Crystal record: PdZn7 (Fm-3m)

The starting structure is a calculated one from the Alexandria database (agm003299755).

Structure relaxed by r2SCAN in our DFT code. Relaxed separately: the hybrid HSE06 (our DFT code), PBEsol (our DFT code) and the machine-learned potential PET-OMAD-S.

Computing times, on virtual CPUs of a shared AMD EPYC server
Method | k-points | One run
r2SCAN (our DFT code) | 9×9×9 | 31 s on 1 CPU
PBEsol (our DFT code) | 9×9×9 | 14 s on 1 CPU
TPSS (VASP) | 9×9×9 | not given
HSE06 (our DFT code) | 7×7×7 | 39 s on 6 CPUs
PET-OMAD-S | n/a | under 1 s on 1 CPU
One run is the wall time to compute the 8-atom cell from scratch, at fixed geometry with those k-points, plus any analysis of its bands, orbitals and charges, which differs between methods.

The resistivity is only the part that phonons cause in a perfect, ordered crystal, by the Boltzmann equation with harmonic phonons and no thermal expansion. In tests, half of 74 compounds measured 1.1 to 2 times r2SCAN's value, or 1.2 to 2.1 times PBEsol's, in part from their defects. A quarter measured more, carbides often several times as much, and a few about a third less than was computed. HSE06 tends to make a metal's bands too wide and its moments too large, so a GGA is often nearer to measurement. The density of states is a broadened average over interpolated bands, and can be 20% or more from the value at the Fermi level itself.

Property | r2SCAN | HSE06 | PBEsol | PET-OMAD-S
Formation energy (eV/atom) | −0.162 | −0.199 | −0.162 | −0.196
Volume per atom (Å³) | 13.90 | 14.47 | 13.71 | 13.73
Resistivity from phonons at 300 K (mean over directions), in μΩ cm | 5.60 | n/a | 5.53 | n/a
Bulk modulus (GPa) | n/a | n/a | 115 | 104
Density of states at E_F (states/eV per atom) | 0.22 | 0.19 | 0.24 | n/a
Highest phonon at Γ (cm⁻¹) | n/a | n/a | 217 | 224

It has no band gap in r2SCAN, and the states at the Fermi level are mainly Zn p and Zn s. It has none in HSE06 either.

At 0 K, r2SCAN finds no imaginary vibration in a supercell of 64 atoms.

The crystal is cubic (Fm-3m). Its primitive cell in POSCAR format:
PdZn7
1.0
0 3.817 3.817
3.817 0 3.817
3.817 3.817 0
Zn Pd
7 1
Direct
0.5 0.5 0.5
0.5 0 0
0.5 0 0.5
0 0.5 0.5
0 0.5 0
0.5 0.5 0
0 0 0.5
0 0 0